Tetragonal TiNbGe2As2 from first principles

TiNbGe2As2 was built from TiNbSi2As2 (P4mm) by replacing Si by Ge.

Method
Our DFT code relaxed the cell in r2SCAN, with our DFT code's soft PAW datasets, plane waves to 500 eV, Gaussian smearing of 0.1 eV. A copy was also relaxed with the hybrid HSE06 (our DFT code), PBEsol (our DFT code) and the machine-learned potential SevenNet-0.

Computing times, on virtual CPUs of a shared AMD EPYC server
Method | k-points | One run
r2SCAN (our DFT code) | 11×11×5 | 50 s on 1 CPU
PBEsol (our DFT code) | 11×11×5 | 35 s on 1 CPU
TPSS (VASP) | 11×11×5 | not given
HSE06 (our DFT code) | 9×9×4 | 60 s on 4 CPUs
HISS (our DFT code) | 9×9×4 | 49 s on 4 CPUs
SevenNet-0 | n/a | under 1 s on 1 CPU
One run is the wall time to compute the 6-atom cell from scratch, at fixed geometry with those k-points, plus any analysis of its bands, orbitals and charges, which differs between methods.

HSE06 tends to make a metal's bands too wide and its moments too large, so a GGA is often nearer to measurement. The density of states is a broadened average over interpolated bands, and can be 20% or more from the value at the Fermi level itself.

Structure
{"space_group": "P4mm (No. 99)", "abc_angstrom": [3.564, 3.564, 7.928], "angles": [90, 90, 90], "sites": [["Ge", "2c", 0, 0.5, 0.7444], ["Ti", "1a", 0, 0, 0.0073], ["As", "1a", 0, 0, 0.347], ["As", "1b", 0.5, 0.5, 0.1277], ["Nb", "1b", 0.5, 0.5, 0.4784]]}

Stability
At 0 K, r2SCAN finds no imaginary vibration at the zone centre.

Properties
Property | Method and value
Formation energy (eV/atom) | r2SCAN gives −0.565, HSE06 gives −0.601, PBEsol gives −0.596, SevenNet-0 gives −0.545
Volume per atom (Å³) | r2SCAN gives 16.78, HSE06 gives 16.53, PBEsol gives 16.39, SevenNet-0 gives 17.18
Bulk modulus (GPa) | HSE06 gives 143, PBEsol gives 139, SevenNet-0 gives 125
Density of states at E_F (states/eV per atom) | r2SCAN gives 0.26, HSE06 gives 0.22, PBEsol gives 0.27
Shear modulus (GPa) | PBEsol gives 94, SevenNet-0 gives 45
Debye temperature from elasticity (K) | PBEsol gives 464, SevenNet-0 gives 327
Highest phonon at Γ (cm⁻¹) | r2SCAN gives 292, PBEsol gives 301, SevenNet-0 gives 255

It has no band gap in r2SCAN, and the states at the Fermi level are mainly Ti d and Nb d. It has none in HSE06 or HISS either.